Relaxed structures: Ga2ScBN4

In Ga2ScBN4, every Ga atom was replaced by Y or In. Each began in the structure of Ga2ScBN4, and the atoms and the lattice relaxed within its symmetry.

In2ScBN4 (Cm), held on the lattice of Ga2ScBN4, relaxed in PBEsol:
{"group": "Cm", "cell": {"a": 11.263, "b": 3.089, "c": 5.353, "beta": 115.22}, "sites": [["B", "2a", 0.4958, 0.5, 0.6509], ["In", "2a", 0.2653, 0, 0.5863], ["In", "2a", 0.4983, 0, 0.1818], ["N", "2a", 0.0324, 0.5, 0.8232], ["N", "2a", 0.0649, 0, 0.4616], ["N", "2a", 0.3033, 0, 0.9846], ["N", "2a", 0.351, 0.5, 0.4787], ["Sc", "2a", 0.2289, 0.5, 0.073]]}
